Relaxed structures: CsRbI2

One point defect at a time was put into CsRbI2: I vacancy; Cs-on-Rb antisite. The perfect cell has 32 atoms. Its lattice was held, and the atoms relaxed.

A neutral I vacancy in CsRbI2 (P4/mmm), 32-atom cell, spin-polarized, relaxed in PBEsol (VASP):
{"group": "Immm", "cell": {"a": 12.57, "b": 12.57, "c": 17.765}, "sites": [["Cs", "8m", 0.2493, 0.5, 0.1247], ["Cs", "8m", 0.2493, 0.5, 0.3749], ["I", "2a", 0, 0, 0], ["I", "2b", 0, 0.5, 0.5], ["I", "2c", 0, 0, 0.5], ["I", "4i", 0, 0, 0.2508], ["I", "4j", 0, 0.5, 0.2479], ["I", "8k", 0.25, 0.25, 0.25], ["I", "8n", 0.2475, 0.2517, 0], ["Rb", "8l", 0, 0.2451, 0.127], ["Rb", "8l", 0, 0.2501, 0.3753]]}

A neutral Cs-on-Rb antisite in CsRbI2 (P4/mmm), 32-atom cell, relaxed in PBEsol (VASP):
{"group": "I4/mmm", "cell": {"a": 12.57, "c": 17.765}, "sites": [["Cs", "2a", 0, 0, 0], ["Cs", "8f", 0.25, 0.25, 0.25], ["Cs", "8h", 0.2498, 0.2498, 0.5], ["I", "16n", 0, 0.2493, 0.3753], ["I", "16n", 0, 0.2528, 0.1262], ["Rb", "2b", 0, 0, 0.5], ["Rb", "4c", 0, 0.5, 0], ["Rb", "4d", 0, 0.5, 0.25], ["Rb", "4e", 0, 0, 0.2512]]}
